Crystal record: BaCdMoWO8 (I-4)

BaCdMoWO8 was modelled from BaCaW2O8 (I-4; itself made from CaWO4 by substitution) by replacing 50% of the W by Mo in an ordered pattern, then replacing Ca by Cd.

Structure relaxed by PBEsol in the program GPAW. Also run on that structure: the hybrid HSE06 (VASP). Relaxed separately: the machine-learned potential PET-OMAD-S.

Computing times, on virtual CPUs of a shared server
Method | k-points | One run
PBEsol (GPAW) | 5×5×5 | 4.5 min on 4 CPUs
r2SCAN (VASP) | 5×5×5 | not given
HSE06 (VASP) | 3×3×3 | not given
PET-OMAD-S | n/a | under 1 s on 1 CPU
One run is the wall time to compute the 12-atom cell from scratch, at fixed geometry with those k-points, plus any analysis of its bands, orbitals and charges, which differs between methods.

A machine-learned potential finds that this structure, once disturbed, distorts and gains at least 12 meV per atom. The HSE06 k-mesh misses a band edge, which was reached by a step of 0.09 eV along the PBEsol bands. Spin-orbit coupling is left out of the properties listed below, though the crystal holds W.

data_BaCdMoWO8
_symmetry_space_group_name_H-M 'I-4'
_symmetry_Int_Tables_number 82
_cell_length_a 5.434
_cell_length_b 5.434
_cell_length_c 11.599
_cell_angle_alpha 90
_cell_angle_beta 90
_cell_angle_gamma 90
loop_
_atom_site_label
_atom_site_fract_x
_atom_site_fract_y
_atom_site_fract_z
O1 0.1216 0.7574 0.0878
O2 0.3394 0.223 0.1689
Cd1 0 0.5 0.25
Ba1 0 0 0.5
Mo1 0.5 0 0.25
W1 0 0 0

At 0 K, PET-OMAD-S finds it unstable against strain.

Property | Method and value
Band gap (eV) | PBEsol gives 2.60, HSE06 gives 4.18
Formation energy (eV/atom) | PBEsol gives −2.174
Volume per atom (Å³) | PBEsol gives 14.27, PET-OMAD-S gives 14.31
Harmonic-mean electron mass (m_e) | PBEsol gives 0.885

In PBEsol the gap is nearly direct; the valence edge is mainly O p; the conduction edge is mainly Mo d and Cd s. BLYP in the program VASP disagrees on the volume per atom, giving 15.78 Å³.